Crystal record: RuCo2Ni (P-6m2)

RuCo2Ni was modelled from FeCo2Ni (P-6m2; itself made from Co by substitution) by replacing Fe by Ru.

How was it computed?
We optimised the atoms and lattice with plane-wave PBEsol in VASP, keeping the symmetry. For comparison we relaxed it with the machine-learned potential PET-OMat-S.

Computing times, on virtual CPUs of a shared server
Method | k-points | One run
PBEsol (VASP) | 16×16×4 | 2.5 min on 1 CPU
r2SCAN (VASP) | 16×16×4 | 11 min on 2 CPUs
PET-OMat-S | n/a | under 1 s on 1 CPU
One run is the wall time to compute the 4-atom cell from scratch, at fixed geometry with those k-points, plus any analysis of its bands, orbitals and charges, which differs between methods.

The plasma energy is the unscreened one, from the bands' slopes on the Fermi surface, which was sampled on a fine grid of its own, and not on the k-mesh. It is not the plasmon's energy, which is shifted by transitions between bands. Among metals that have been measured, Drude fits to optical data mostly come within 10% of such values for simple and noble metals. They are up to about 40% lower for transition metals and their compounds, and lower still for strongly correlated ones. The mean over directions is a root mean square. Bulk RuCo2Ni was computed with parallel spins. At its relaxed geometry under PBEsol, the lower of two antiparallel starts ends within 15 meV per magnetic atom, so the true order is left open.

What does the calculation predict?
Property | PBEsol | PET-OMat-S
Formation energy (eV/atom) | 0.121 | 0.120
Spin moment per atom (μB) | 0.81 | n/a
Volume per atom (Å³) | 11.24 | 11.75
Drude plasma energy (mean over directions), in eV | 5.61 | n/a

It has no band gap in PBEsol, and the states at the Fermi level are mainly Co d and Ni d. r2SCAN in the program VASP disagrees on the spin moment per atom, giving 1.05 μB.

What is known of its stability?
At 0 K, PET-OMat-S finds no imaginary vibration in a supercell of 64 atoms. In PBEsol it is unstable against its elements.

Where are the atoms?
{"space_group": "P-6m2 (No. 187)", "abc_angstrom": [2.553, 2.553, 7.967], "angles": [90, 90, 120], "sites": [["Ru", "1f", 0.6667, 0.3333, 0.5], ["Co", "2g", 0, 0, 0.2447], ["Ni", "1e", 0.6667, 0.3333, 0]]}